Relaxed structures: Ge3Si

A uniaxial stress strained Ge3Si along [0001]. Positive strain is tensile. The atoms and the rest of the lattice relaxed, so that the only stress is the imposed one.

Ge3Si (P-3m1), relaxed in PBE (GPAW):
{"group": "P-3m1", "cell": {"a": 4.012, "c": 13.175}, "sites": [["Ge", "2c", 0, 0, 0.0947], ["Ge", "2c", 0, 0, 0.4059], ["Ge", "2d", "1/3", "2/3", 0.3407], ["Si", "2d", "1/3", "2/3", 0.1548]]}

Ge3Si (P-3m1), -0.8% uniaxial strain along [0001], relaxed in PBE (GPAW):
{"group": "P-3m1", "cell": {"a": 4.016, "c": 13.07}, "sites": [["Ge", "2c", 0, 0, 0.095], ["Ge", "2c", 0, 0, 0.4056], ["Ge", "2d", "1/3", "2/3", 0.341], ["Si", "2d", "1/3", "2/3", 0.1545]]}

Ge3Si (P-3m1), +0.8% uniaxial strain along [0001], relaxed in PBE (GPAW):
{"group": "P-3m1", "cell": {"a": 4.008, "c": 13.281}, "sites": [["Ge", "2c", 0, 0, 0.0944], ["Ge", "2c", 0, 0, 0.4061], ["Ge", "2d", "1/3", "2/3", 0.3404], ["Si", "2d", "1/3", "2/3", 0.1551]]}

Ge3Si (P-3m1), +1.6% uniaxial strain along [0001], relaxed in PBE (GPAW):
{"group": "P-3m1", "cell": {"a": 4.004, "c": 13.386}, "sites": [["Ge", "2c", 0, 0, 0.0942], ["Ge", "2c", 0, 0, 0.4063], ["Ge", "2d", "1/3", "2/3", 0.3401], ["Si", "2d", "1/3", "2/3", 0.1554]]}

Ge3Si (P-3m1), +1.6% uniaxial strain along [0001], other dimensions held, relaxed in PBE (GPAW):
{"group": "P-3m1", "cell": {"a": 4.012, "c": 13.386}, "sites": [["Ge", "2c", 0, 0, 0.0942], ["Ge", "2c", 0, 0, 0.4063], ["Ge", "2d", "1/3", "2/3", 0.3402], ["Si", "2d", "1/3", "2/3", 0.1553]]}
